Relaxed structures: CoNi4Cu5

Biaxial strain was applied to CoNi4Cu5 in the (0001) plane. Positive strain is tensile. The atoms and the rest of the lattice relaxed, so that the only stress is the imposed one.

CoNi4Cu5 (P-6m2), relaxed in PBEsol (Quantum ESPRESSO) (doubtful):
{"group": "P-6m2", "cell": {"a": 2.458, "c": 20.502}, "sites": [["Co", "1f", "2/3", "1/3", 0.5], ["Cu", "1a", 0, 0, 0], ["Cu", "2g", 0, 0, 0.2], ["Cu", "2g", 0, 0, 0.4002], ["Ni", "2i", "2/3", "1/3", 0.1], ["Ni", "2i", "2/3", "1/3", 0.3]]}

CoNi4Cu5 (P-6m2), relaxed in rev-vdW-DF2 (VASP) (doubtful):
{"group": "P-6m2", "cell": {"a": 2.483, "c": 20.724}, "sites": [["Co", "1f", "2/3", "1/3", 0.5], ["Cu", "1a", 0, 0, 0], ["Cu", "2g", 0, 0, 0.1999], ["Cu", "2g", 0, 0, 0.4], ["Ni", "2i", "2/3", "1/3", 0.0999], ["Ni", "2i", "2/3", "1/3", 0.2998]]}

CoNi4Cu5 (P-6m2), relaxed in PBE (CP2K) (doubtful):
{"group": "P-6m2", "cell": {"a": 2.505, "c": 20.905}, "sites": [["Co", "1f", "2/3", "1/3", 0.5], ["Cu", "1a", 0, 0, 0], ["Cu", "2g", 0, 0, 0.1998], ["Cu", "2g", 0, 0, 0.3998], ["Ni", "2i", "2/3", "1/3", 0.0999], ["Ni", "2i", "2/3", "1/3", 0.2997]]}

CoNi4Cu5 (P-6m2), -0.75% biaxial strain in the (0001) plane, relaxed in PBEsol (Quantum ESPRESSO) (doubtful):
{"group": "P-6m2", "cell": {"a": 2.439, "c": 20.594}, "sites": [["Co", "1f", "2/3", "1/3", 0.5], ["Cu", "1a", 0, 0, 0], ["Cu", "2g", 0, 0, 0.1999], ["Cu", "2g", 0, 0, 0.3999], ["Ni", "2i", "2/3", "1/3", 0.1], ["Ni", "2i", "2/3", "1/3", 0.2998]]}

CoNi4Cu5 (P-6m2), -0.75% biaxial strain in the (0001) plane, relaxed in rev-vdW-DF2 (VASP) (doubtful):
{"group": "P-6m2", "cell": {"a": 2.464, "c": 20.819}, "sites": [["Co", "1f", "2/3", "1/3", 0.5], ["Cu", "1a", 0, 0, 0], ["Cu", "2g", 0, 0, 0.1999], ["Cu", "2g", 0, 0, 0.4], ["Ni", "2i", "2/3", "1/3", 0.0999], ["Ni", "2i", "2/3", "1/3", 0.2998]]}

CoNi4Cu5 (P-6m2), -0.75% biaxial strain in the (0001) plane, relaxed in PBE (CP2K) (doubtful):
{"group": "P-6m2", "cell": {"a": 2.486, "c": 21.003}, "sites": [["Co", "1f", "2/3", "1/3", 0.5], ["Cu", "1a", 0, 0, 0], ["Cu", "2g", 0, 0, 0.1998], ["Cu", "2g", 0, 0, 0.3998], ["Ni", "2i", "2/3", "1/3", 0.0999], ["Ni", "2i", "2/3", "1/3", 0.2998]]}

CoNi4Cu5 (P-6m2), -1.5% biaxial strain in the (0001) plane, relaxed in PBEsol (Quantum ESPRESSO) (doubtful):
{"group": "P-6m2", "cell": {"a": 2.421, "c": 20.685}, "sites": [["Co", "1f", "2/3", "1/3", 0.5], ["Cu", "1a", 0, 0, 0], ["Cu", "2g", 0, 0, 0.1998], ["Cu", "2g", 0, 0, 0.3999], ["Ni", "2i", "2/3", "1/3", 0.0999], ["Ni", "2i", "2/3", "1/3", 0.2997]]}

CoNi4Cu5 (P-6m2), -1.5% biaxial strain in the (0001) plane, relaxed in rev-vdW-DF2 (VASP) (doubtful):
{"group": "P-6m2", "cell": {"a": 2.445, "c": 20.916}, "sites": [["Co", "1f", "2/3", "1/3", 0.5], ["Cu", "1a", 0, 0, 0], ["Cu", "2g", 0, 0, 0.1999], ["Cu", "2g", 0, 0, 0.4], ["Ni", "2i", "2/3", "1/3", 0.0999], ["Ni", "2i", "2/3", "1/3", 0.2998]]}

CoNi4Cu5 (P-6m2), -1.5% biaxial strain in the (0001) plane, relaxed in PBE (CP2K) (doubtful):
{"group": "P-6m2", "cell": {"a": 2.467, "c": 21.102}, "sites": [["Co", "1f", "2/3", "1/3", 0.5], ["Cu", "1a", 0, 0, 0], ["Cu", "2g", 0, 0, 0.1999], ["Cu", "2g", 0, 0, 0.3999], ["Ni", "2i", "2/3", "1/3", 0.1], ["Ni", "2i", "2/3", "1/3", 0.2998]]}

CoNi4Cu5 (P-6m2), -2.25% biaxial strain in the (0001) plane, relaxed in PBEsol (Quantum ESPRESSO) (doubtful):
{"group": "P-6m2", "cell": {"a": 2.403, "c": 20.79}, "sites": [["Co", "1f", "2/3", "1/3", 0.5], ["Cu", "1a", 0, 0, 0], ["Cu", "2g", 0, 0, 0.1998], ["Cu", "2g", 0, 0, 0.3998], ["Ni", "2i", "2/3", "1/3", 0.0999], ["Ni", "2i", "2/3", "1/3", 0.2997]]}

CoNi4Cu5 (P-6m2), -2.25% biaxial strain in the (0001) plane, relaxed in rev-vdW-DF2 (VASP) (doubtful):
{"group": "P-6m2", "cell": {"a": 2.427, "c": 21.012}, "sites": [["Co", "1f", "2/3", "1/3", 0.5], ["Cu", "1a", 0, 0, 0], ["Cu", "2g", 0, 0, 0.1999], ["Cu", "2g", 0, 0, 0.4], ["Ni", "2i", "2/3", "1/3", 0.0999], ["Ni", "2i", "2/3", "1/3", 0.2998]]}

CoNi4Cu5 (P-6m2), -2.25% biaxial strain in the (0001) plane, relaxed in PBE (CP2K) (doubtful):
{"group": "P-6m2", "cell": {"a": 2.448, "c": 21.198}, "sites": [["Co", "1f", "2/3", "1/3", 0.5], ["Cu", "1a", 0, 0, 0], ["Cu", "2g", 0, 0, 0.1999], ["Cu", "2g", 0, 0, 0.3998], ["Ni", "2i", "2/3", "1/3", 0.0999], ["Ni", "2i", "2/3", "1/3", 0.2998]]}

CoNi4Cu5 (P-6m2), -2.25% biaxial strain in the (0001) plane, other dimensions held, relaxed in PBEsol (Quantum ESPRESSO) (doubtful):
{"group": "P-6m2", "cell": {"a": 2.403, "c": 20.499}, "sites": [["Co", "1f", "2/3", "1/3", 0.5], ["Cu", "1a", 0, 0, 0], ["Cu", "2g", 0, 0, 0.1998], ["Cu", "2g", 0, 0, 0.3999], ["Ni", "2i", "2/3", "1/3", 0.0999], ["Ni", "2i", "2/3", "1/3", 0.2997]]}

CoNi4Cu5 (P-6m2), -2.25% biaxial strain in the (0001) plane, other dimensions held, relaxed in rev-vdW-DF2 (VASP) (doubtful):
{"group": "P-6m2", "cell": {"a": 2.427, "c": 20.722}, "sites": [["Co", "1f", "2/3", "1/3", 0.5], ["Cu", "1a", 0, 0, 0], ["Cu", "2g", 0, 0, 0.1998], ["Cu", "2g", 0, 0, 0.3999], ["Ni", "2i", "2/3", "1/3", 0.0999], ["Ni", "2i", "2/3", "1/3", 0.2998]]}

CoNi4Cu5 (P-6m2), -2.25% biaxial strain in the (0001) plane, other dimensions held, relaxed in PBE (CP2K) (doubtful):
{"group": "P-6m2", "cell": {"a": 2.448, "c": 20.905}, "sites": [["Co", "1f", "2/3", "1/3", 0.5], ["Cu", "1a", 0, 0, 0], ["Cu", "2g", 0, 0, 0.1998], ["Cu", "2g", 0, 0, 0.3998], ["Ni", "2i", "2/3", "1/3", 0.0999], ["Ni", "2i", "2/3", "1/3", 0.2998]]}
